Relaxed structures: InGaS2

Biaxial strain was applied to InGaS2 in the (010) plane. Positive strain is tensile. Indices refer to the conventional cell of the ordered crystal (P21/m). The atoms and the rest of the lattice relaxed, so that the only stress is the imposed one.

InGaS2 (P21/m), relaxed in LDA (VASP):
{"group": "P2_1/m", "cell": {"a": 6.494, "b": 3.619, "c": 8.999, "beta": 106.75}, "sites": [["Ga", "2e", 0.0657, 0.25, 0.6464], ["In", "2e", 0.2182, 0.75, 0.0514], ["S", "2e", 0.1654, 0.25, 0.4138], ["S", "2e", 0.3279, 0.25, 0.8615]]}

InGaS2 (P21/m), +0.8% biaxial strain in the (010) plane, relaxed in HSE06 (our DFT code):
{"group": "P2_1/m", "cell": {"a": 6.984, "b": 3.717, "c": 9.664, "beta": 109.54}, "sites": [["Ga", "2e", 0.4252, 0.75, 0.36], ["In", "2e", 0.1907, 0.25, 0.9595], ["S", "2e", 0.2763, 0.25, 0.4311], ["S", "2e", 0.4517, 0.75, 0.1402]]}

InGaS2 (P21/m), +0.8% biaxial strain in the (010) plane, relaxed in PBEsol (our DFT code):
{"group": "P2_1/m", "cell": {"a": 6.713, "b": 3.662, "c": 9.259, "beta": 107.73}, "sites": [["Ga", "2e", 0.0702, 0.25, 0.6445], ["In", "2e", 0.2193, 0.75, 0.0441], ["S", "2e", 0.1561, 0.25, 0.4138], ["S", "2e", 0.3263, 0.25, 0.8591]]}

InGaS2 (P21/m), +0.8% biaxial strain in the (010) plane, relaxed in r2SCAN (our DFT code):
{"group": "P2_1/m", "cell": {"a": 6.864, "b": 3.699, "c": 9.633, "beta": 110.24}, "sites": [["Ga", "2e", 0.4229, 0.75, 0.3592], ["In", "2e", 0.1858, 0.25, 0.9576], ["S", "2e", 0.2695, 0.25, 0.4289], ["S", "2e", 0.4537, 0.75, 0.1405]]}

InGaS2 (P21/m), +0.8% biaxial strain in the (010) plane, relaxed in LDA (VASP):
{"group": "P2_1/m", "cell": {"a": 6.545, "b": 3.614, "c": 9.069, "beta": 106.76}, "sites": [["Ga", "2e", 0.0684, 0.25, 0.6458], ["In", "2e", 0.2177, 0.75, 0.0483], ["S", "2e", 0.1619, 0.25, 0.4126], ["S", "2e", 0.3282, 0.25, 0.86]]}

InGaS2 (P21/m), +1.6% biaxial strain in the (010) plane, relaxed in HSE06 (our DFT code):
{"group": "P2_1/m", "cell": {"a": 7.04, "b": 3.716, "c": 9.741, "beta": 109.54}, "sites": [["Ga", "2e", 0.4271, 0.75, 0.3605], ["In", "2e", 0.1933, 0.25, 0.9634], ["S", "2e", 0.2785, 0.25, 0.4306], ["S", "2e", 0.453, 0.75, 0.1422]]}

InGaS2 (P21/m), +1.6% biaxial strain in the (010) plane, relaxed in PBEsol (our DFT code):
{"group": "P2_1/m", "cell": {"a": 6.767, "b": 3.658, "c": 9.333, "beta": 107.73}, "sites": [["Ga", "2e", 0.0723, 0.25, 0.6437], ["In", "2e", 0.2187, 0.75, 0.0405], ["S", "2e", 0.1529, 0.25, 0.413], ["S", "2e", 0.3262, 0.25, 0.8572]]}

InGaS2 (P21/m), +1.6% biaxial strain in the (010) plane, relaxed in r2SCAN (our DFT code):
{"group": "P2_1/m", "cell": {"a": 6.918, "b": 3.697, "c": 9.709, "beta": 110.24}, "sites": [["Ga", "2e", 0.4252, 0.75, 0.3597], ["In", "2e", 0.1882, 0.25, 0.9615], ["S", "2e", 0.2718, 0.25, 0.4282], ["S", "2e", 0.4551, 0.75, 0.1422]]}

InGaS2 (P21/m), +1.6% biaxial strain in the (010) plane, relaxed in LDA (VASP):
{"group": "P2_1/m", "cell": {"a": 6.597, "b": 3.609, "c": 9.141, "beta": 106.76}, "sites": [["Ga", "2e", 0.071, 0.25, 0.6451], ["In", "2e", 0.2174, 0.75, 0.045], ["S", "2e", 0.1582, 0.25, 0.4116], ["S", "2e", 0.3283, 0.25, 0.8583]]}

InGaS2 (P21/m), +2.4% biaxial strain in the (010) plane, relaxed in HSE06 (our DFT code):
{"group": "P2_1/m", "cell": {"a": 7.095, "b": 3.714, "c": 9.818, "beta": 109.54}, "sites": [["Ga", "2e", 0.429, 0.75, 0.3612], ["In", "2e", 0.1961, 0.25, 0.9671], ["S", "2e", 0.2806, 0.25, 0.4301], ["S", "2e", 0.4543, 0.75, 0.1442]]}

InGaS2 (P21/m), +2.4% biaxial strain in the (010) plane, relaxed in PBEsol (our DFT code):
{"group": "P2_1/m", "cell": {"a": 6.82, "b": 3.654, "c": 9.406, "beta": 107.73}, "sites": [["Ga", "2e", 0.074, 0.25, 0.643], ["In", "2e", 0.2183, 0.75, 0.037], ["S", "2e", 0.1501, 0.25, 0.4125], ["S", "2e", 0.3258, 0.25, 0.8553]]}

InGaS2 (P21/m), +2.4% biaxial strain in the (010) plane, relaxed in r2SCAN (our DFT code):
{"group": "P2_1/m", "cell": {"a": 6.973, "b": 3.694, "c": 9.786, "beta": 110.24}, "sites": [["Ga", "2e", 0.4273, 0.75, 0.3603], ["In", "2e", 0.1908, 0.25, 0.9651], ["S", "2e", 0.274, 0.25, 0.4276], ["S", "2e", 0.4564, 0.75, 0.1441]]}

InGaS2 (P21/m), +2.4% biaxial strain in the (010) plane, relaxed in LDA (VASP):
{"group": "P2_1/m", "cell": {"a": 6.649, "b": 3.604, "c": 9.213, "beta": 106.76}, "sites": [["Ga", "2e", 0.073, 0.25, 0.6443], ["In", "2e", 0.2168, 0.75, 0.0416], ["S", "2e", 0.1551, 0.25, 0.4109], ["S", "2e", 0.3282, 0.25, 0.8565]]}

InGaS2 (P21/m), +2.4% biaxial strain in the (010) plane, other dimensions held, relaxed in HSE06 (our DFT code):
{"group": "P2_1/m", "cell": {"a": 7.095, "b": 3.72, "c": 9.818, "beta": 109.54}, "sites": [["Ga", "2e", 0.4292, 0.75, 0.3612], ["In", "2e", 0.1962, 0.25, 0.9672], ["S", "2e", 0.2809, 0.25, 0.4301], ["S", "2e", 0.4542, 0.75, 0.1441]]}

InGaS2 (P21/m), +2.4% biaxial strain in the (010) plane, other dimensions held, relaxed in PBEsol (our DFT code):
{"group": "P2_1/m", "cell": {"a": 6.82, "b": 3.667, "c": 9.406, "beta": 107.73}, "sites": [["Ga", "2e", 0.0741, 0.25, 0.6429], ["In", "2e", 0.2191, 0.75, 0.0371], ["S", "2e", 0.1493, 0.25, 0.4123], ["S", "2e", 0.3257, 0.25, 0.8553]]}

InGaS2 (P21/m), +2.4% biaxial strain in the (010) plane, other dimensions held, relaxed in r2SCAN (our DFT code):
{"group": "P2_1/m", "cell": {"a": 6.973, "b": 3.703, "c": 9.786, "beta": 110.24}, "sites": [["Ga", "2e", 0.4274, 0.75, 0.3603], ["In", "2e", 0.191, 0.25, 0.9652], ["S", "2e", 0.2743, 0.25, 0.4275], ["S", "2e", 0.4563, 0.75, 0.144]]}

InGaS2 (P21/m), +2.4% biaxial strain in the (010) plane, other dimensions held, relaxed in LDA (VASP):
{"group": "P2_1/m", "cell": {"a": 6.649, "b": 3.62, "c": 9.213, "beta": 106.76}, "sites": [["Ga", "2e", 0.0731, 0.25, 0.6443], ["In", "2e", 0.2167, 0.75, 0.0412], ["S", "2e", 0.1542, 0.25, 0.4106], ["S", "2e", 0.328, 0.25, 0.8566]]}
